Relaxed structures: AlB5N6

Biaxial strain was applied to AlB5N6 in the (0001) plane. Positive strain is tensile. The atoms and the rest of the lattice relaxed, so that the only stress is the imposed one.

AlB5N6 (R32), -2% biaxial strain in the (0001) plane, relaxed in PBE+D3(BJ) (Quantum ESPRESSO):
{"group": "R32", "cell": {"a": 4.436, "c": 19.346}, "sites": [["Al", "3a", 0, 0, 0], ["B", "6c", 0, 0, 0.3333], ["B", "9e", 0, 0.6669, 0.5], ["N", "9d", 0, 0.6177, 0], ["N", "9e", 0, 0.3336, 0.5]]}

AlB5N6 (R32), -1% biaxial strain in the (0001) plane, relaxed in PBE+D3(BJ) (Quantum ESPRESSO):
{"group": "R32", "cell": {"a": 4.481, "c": 19.35}, "sites": [["Al", "3a", 0, 0, 0], ["B", "6c", 0, 0, 0.3333], ["B", "9e", 0, 0.6669, 0.5], ["N", "9d", 0, 0.6178, 0], ["N", "9e", 0, 0.3336, 0.5]]}

AlB5N6 (R32), +1% biaxial strain in the (0001) plane, relaxed in PBE+D3(BJ) (Quantum ESPRESSO):
{"group": "R32", "cell": {"a": 4.572, "c": 19.348}, "sites": [["Al", "3a", 0, 0, 0], ["B", "6c", 0, 0, 0.3333], ["B", "9e", 0, 0.6669, 0.5], ["N", "9d", 0, 0.618, 0], ["N", "9e", 0, 0.3337, 0.5]]}

AlB5N6 (R32), +2% biaxial strain in the (0001) plane, relaxed in PBE+D3(BJ) (Quantum ESPRESSO):
{"group": "R32", "cell": {"a": 4.617, "c": 19.342}, "sites": [["Al", "3a", 0, 0, 0], ["B", "6c", 0, 0, 0.3333], ["B", "9e", 0, 0.6669, 0.5], ["N", "9d", 0, 0.618, 0], ["N", "9e", 0, 0.3337, 0.5]]}

AlB5N6 (R32), +2% biaxial strain in the (0001) plane, other dimensions held, relaxed in PBE+D3(BJ) (Quantum ESPRESSO):
{"group": "R32", "cell": {"a": 4.617, "c": 19.352}, "sites": [["Al", "3a", 0, 0, 0], ["B", "6c", 0, 0, 0.3333], ["B", "9e", 0, 0.6669, 0.5], ["N", "9d", 0, 0.618, 0], ["N", "9e", 0, 0.3337, 0.5]]}
